Crystal record: Ga7InAs8 (Pm)

Ga7InAs8 was built from Ga7AlAs8 (Pm; itself made from GaAs by substitution) by replacing Al by In.

We optimised the atoms and lattice with plane-wave r2SCAN in our DFT code, keeping the symmetry. We then ran the hybrid HSE06@PBE (GPAW) on the result. For comparison we relaxed it with PBEsol (our DFT code).

Computing times, on virtual CPUs of a shared Intel Xeon (Granite Rapids) server
Method | k-points | One run
r2SCAN (our DFT code) | 5×4×5 | 2.9 min on 8 CPUs
PBEsol (our DFT code) | 5×4×5 | 4.9 min on 2 CPUs
HSE06@PBE (GPAW) | 3×2×3 | not given
One run is the wall time to compute the 16-atom cell from scratch, at fixed geometry with those k-points, plus any analysis of its bands, orbitals and charges, which differs between methods.

Band gap (eV): r2SCAN gives 0.74, HSE06@PBE gives 0.99, PBEsol gives 0.23
Formation energy (eV/atom): r2SCAN gives −0.433, PBEsol gives −0.285
Volume per atom (Å³): r2SCAN gives 23.41, PBEsol gives 23.28
Harmonic-mean electron mass (m_e): r2SCAN gives 0.052

In r2SCAN the gap is direct; the valence edge is mainly As p; the conduction edge is mainly Ga s and As s. Local-orbital rev-vdW-DF2 in the program CP2K has no result, as it failed a test of convergence.

At 0 K, the machine-learned potential MACE-MPA-0 finds no imaginary vibration in a supercell of 32 atoms.

The crystal is monoclinic (Pm). Its primitive cell in extended XYZ format, in Å:
16
Lattice="-6.6478 0 0.0001 0 8.0691 0 0.0001 0 -6.9835" pbc="T T T"
In -0.01 4.035 -4.647
Ga -6.646 1.976 -1.165
Ga -3.323 1.985 -5.836
Ga -3.329 4.035 -2.292
Ga -6.646 6.093 -1.165
Ga -3.323 6.084 -5.836
Ga -6.644 0 -4.659
Ga -3.318 0 -2.334
As -2.471 2.008 -1.169
As -5.78 1.914 -5.872
As -2.633 4.035 -4.656
As -5.787 4.035 -2.184
As -2.471 6.061 -1.169
As -5.78 6.155 -5.872
As -2.465 0 -4.65
As -5.797 0 -2.362